Triclinic AgGaCl4 from first principles

AgGaCl4 was modelled from HgGaCl4 (P-1) by replacing Hg by Ag.

VASP relaxed the cell in rev-vdW-DF2, with PBE PAW potentials (Cl, Ga_d, Ag), a 500 eV cutoff, Gaussian smearing of 0.02 eV. That geometry also served for the hybrid HSE06+D3(BJ) (VASP). A copy was also relaxed with the machine-learned potential SevenNet-0+D3(BJ).

Computing times, on virtual CPUs of a shared Intel Xeon server
Method | k-points | One run
rev-vdW-DF2 (VASP) | 5×5×3 | not given
r2SCAN+D3(BJ) (GPAW) | 5×5×3 | 8.9 min on 8 CPUs
HSEsol (VASP) | 3×3×2 | not given
HSE06+D3(BJ) (VASP) | 3×3×2 | not given
SevenNet-0+D3(BJ) | n/a | under 1 s on 1 CPU
One run is the wall time to compute the 12-atom cell from scratch, at fixed geometry with those k-points, plus any analysis of its bands, orbitals and charges, which differs between methods.

An atom moved by 1.6 Å as the cell relaxed, so its bonds may not be those that it was built with. The cell's proportions changed by 95% as it relaxed.

Triclinic, P-1 (No. 2), with a = 6.486 Å, b = 6.723 Å, c = 7.431 Å, α = 94.0°, β = 96.6°, γ = 94.3°
Cl 2i (0.133, 0.730, 0.171), 2i (0.316, 0.395, 0.602), 2i (0.379, 0.231, 0.050), 2i (0.814, 0.118, 0.336)
Ga 2i (0.183, 0.190, 0.785)
Ag 2i (0.118, 0.356, 0.264)

Property | Method and value
Band gap (eV) | rev-vdW-DF2 gives 2.93, HSE06+D3(BJ) gives 4.64
Formation energy (eV/atom) | rev-vdW-DF2 gives −1.027, SevenNet-0+D3(BJ) gives −1.051
Volume per atom (Å³) | rev-vdW-DF2 gives 26.66, SevenNet-0+D3(BJ) gives 26.70
Bulk modulus (GPa) | SevenNet-0+D3(BJ) gives 11
Harmonic-mean electron mass (m_e) | rev-vdW-DF2 gives 0.429

In rev-vdW-DF2 the gap is nearly direct; the valence edge is mainly Ag d and Cl p; the conduction edge is mainly Ga s, Cl p and Ag s.

At 0 K, SevenNet-0+D3(BJ) finds no imaginary vibration in a supercell of 48 atoms.